Relaxed structures: Mg6SeS2Te3

Biaxial strain was applied to Mg6SeS2Te3 in the (0001) plane. Positive strain is tensile. The atoms and the rest of the lattice relaxed, so that the only stress is the imposed one.

Mg6SeS2Te3 (P31m), relaxed in HSE06 (VASP):
{"group": "P31m", "cell": {"a": 7.484, "c": 7.023}, "sites": [["Mg", "1a", 0, 0, 0.462], ["Mg", "2b", "1/3", "2/3", 0.447], ["Mg", "3c", 0, 0.3449, 0.0072], ["S", "2b", "1/3", "2/3", 0.0986], ["Se", "1a", 0, 0, 0.097], ["Te", "3c", 0, 0.3372, 0.6082]]}

Mg6SeS2Te3 (P31m), relaxed in r2SCAN+D4 (VASP):
{"group": "P31m", "cell": {"a": 7.456, "c": 7.001}, "sites": [["Mg", "1a", 0, 0, 0.4611], ["Mg", "2b", "1/3", "2/3", 0.4471], ["Mg", "3c", 0, 0.345, 0.0072], ["S", "2b", "1/3", "2/3", 0.0986], ["Se", "1a", 0, 0, 0.0964], ["Te", "3c", 0, 0.337, 0.6086]]}

Mg6SeS2Te3 (P31m), -0.5% biaxial strain in the (0001) plane, relaxed in HSE06 (VASP):
{"group": "P31m", "cell": {"a": 7.446, "c": 7.054}, "sites": [["Mg", "1a", 0, 0, 0.4614], ["Mg", "2b", "1/3", "2/3", 0.4463], ["Mg", "3c", 0, 0.3449, 0.0061], ["S", "2b", "1/3", "2/3", 0.0993], ["Se", "1a", 0, 0, 0.098], ["Te", "3c", 0, 0.3372, 0.6092]]}

Mg6SeS2Te3 (P31m), -0.5% biaxial strain in the (0001) plane, relaxed in PBEsol (VASP):
{"group": "P31m", "cell": {"a": 7.436, "c": 7.024}, "sites": [["Mg", "1a", 0, 0, 0.4608], ["Mg", "2b", "1/3", "2/3", 0.4458], ["Mg", "3c", 0, 0.3452, 0.0076], ["S", "2b", "1/3", "2/3", 0.0979], ["Se", "1a", 0, 0, 0.096], ["Te", "3c", 0, 0.3373, 0.6098]]}

Mg6SeS2Te3 (P31m), -0.5% biaxial strain in the (0001) plane, relaxed in r2SCAN (VASP):
{"group": "P31m", "cell": {"a": 7.446, "c": 7.055}, "sites": [["Mg", "1a", 0, 0, 0.4615], ["Mg", "2b", "1/3", "2/3", 0.4461], ["Mg", "3c", 0, 0.3448, 0.006], ["S", "2b", "1/3", "2/3", 0.0994], ["Se", "1a", 0, 0, 0.0984], ["Te", "3c", 0, 0.3373, 0.6093]]}

Mg6SeS2Te3 (P31m), +0.5% biaxial strain in the (0001) plane, relaxed in HSE06 (VASP):
{"group": "P31m", "cell": {"a": 7.521, "c": 6.993}, "sites": [["Mg", "1a", 0, 0, 0.4627], ["Mg", "2b", "1/3", "2/3", 0.4478], ["Mg", "3c", 0, 0.3449, 0.0083], ["S", "2b", "1/3", "2/3", 0.0978], ["Se", "1a", 0, 0, 0.0961], ["Te", "3c", 0, 0.3371, 0.6072]]}

Mg6SeS2Te3 (P31m), +0.5% biaxial strain in the (0001) plane, relaxed in PBEsol (VASP):
{"group": "P31m", "cell": {"a": 7.51, "c": 6.955}, "sites": [["Mg", "1a", 0, 0, 0.4622], ["Mg", "2b", "1/3", "2/3", 0.4474], ["Mg", "3c", 0, 0.3452, 0.0103], ["S", "2b", "1/3", "2/3", 0.096], ["Se", "1a", 0, 0, 0.0937], ["Te", "3c", 0, 0.3371, 0.6077]]}

Mg6SeS2Te3 (P31m), +0.5% biaxial strain in the (0001) plane, relaxed in r2SCAN (VASP):
{"group": "P31m", "cell": {"a": 7.521, "c": 6.995}, "sites": [["Mg", "1a", 0, 0, 0.4626], ["Mg", "2b", "1/3", "2/3", 0.4477], ["Mg", "3c", 0, 0.3448, 0.0082], ["S", "2b", "1/3", "2/3", 0.0979], ["Se", "1a", 0, 0, 0.0963], ["Te", "3c", 0, 0.3371, 0.6073]]}

Mg6SeS2Te3 (P31m), +1% biaxial strain in the (0001) plane, relaxed in HSE06 (VASP):
{"group": "P31m", "cell": {"a": 7.559, "c": 6.962}, "sites": [["Mg", "1a", 0, 0, 0.4634], ["Mg", "2b", "1/3", "2/3", 0.4486], ["Mg", "3c", 0, 0.345, 0.0094], ["S", "2b", "1/3", "2/3", 0.0971], ["Se", "1a", 0, 0, 0.0952], ["Te", "3c", 0, 0.337, 0.6062]]}

Mg6SeS2Te3 (P31m), +1% biaxial strain in the (0001) plane, relaxed in PBEsol (VASP):
{"group": "P31m", "cell": {"a": 7.548, "c": 6.919}, "sites": [["Mg", "1a", 0, 0, 0.4629], ["Mg", "2b", "1/3", "2/3", 0.4482], ["Mg", "3c", 0, 0.3452, 0.0117], ["S", "2b", "1/3", "2/3", 0.095], ["Se", "1a", 0, 0, 0.0925], ["Te", "3c", 0, 0.3371, 0.6065]]}

Mg6SeS2Te3 (P31m), +1% biaxial strain in the (0001) plane, relaxed in r2SCAN (VASP):
{"group": "P31m", "cell": {"a": 7.558, "c": 6.965}, "sites": [["Mg", "1a", 0, 0, 0.4633], ["Mg", "2b", "1/3", "2/3", 0.4484], ["Mg", "3c", 0, 0.3449, 0.0092], ["S", "2b", "1/3", "2/3", 0.0972], ["Se", "1a", 0, 0, 0.0954], ["Te", "3c", 0, 0.337, 0.6062]]}

Mg6SeS2Te3 (P31m), +1% biaxial strain in the (0001) plane, relaxed in r2SCAN+D4 (VASP):
{"group": "P31m", "cell": {"a": 7.531, "c": 6.94}, "sites": [["Mg", "1a", 0, 0, 0.4624], ["Mg", "2b", "1/3", "2/3", 0.4487], ["Mg", "3c", 0, 0.345, 0.0096], ["S", "2b", "1/3", "2/3", 0.097], ["Se", "1a", 0, 0, 0.0944], ["Te", "3c", 0, 0.3369, 0.6065]]}

Mg6SeS2Te3 (P31m), +1% biaxial strain in the (0001) plane, other dimensions held, relaxed in HSE06 (VASP):
{"group": "P31m", "cell": {"a": 7.559, "c": 7.022}, "sites": [["Mg", "1a", 0, 0, 0.4631], ["Mg", "2b", "1/3", "2/3", 0.448], ["Mg", "3c", 0, 0.345, 0.0079], ["S", "2b", "1/3", "2/3", 0.0983], ["Se", "1a", 0, 0, 0.0967], ["Te", "3c", 0, 0.3371, 0.6068]]}

Mg6SeS2Te3 (P31m), +1% biaxial strain in the (0001) plane, other dimensions held, relaxed in PBEsol (VASP):
{"group": "P31m", "cell": {"a": 7.548, "c": 6.989}, "sites": [["Mg", "1a", 0, 0, 0.4626], ["Mg", "2b", "1/3", "2/3", 0.4476], ["Mg", "3c", 0, 0.3452, 0.0097], ["S", "2b", "1/3", "2/3", 0.0966], ["Se", "1a", 0, 0, 0.0945], ["Te", "3c", 0, 0.3371, 0.6072]]}

Mg6SeS2Te3 (P31m), +1% biaxial strain in the (0001) plane, other dimensions held, relaxed in r2SCAN (VASP):
{"group": "P31m", "cell": {"a": 7.558, "c": 7.026}, "sites": [["Mg", "1a", 0, 0, 0.4631], ["Mg", "2b", "1/3", "2/3", 0.4479], ["Mg", "3c", 0, 0.3449, 0.0077], ["S", "2b", "1/3", "2/3", 0.0984], ["Se", "1a", 0, 0, 0.0971], ["Te", "3c", 0, 0.3371, 0.6069]]}
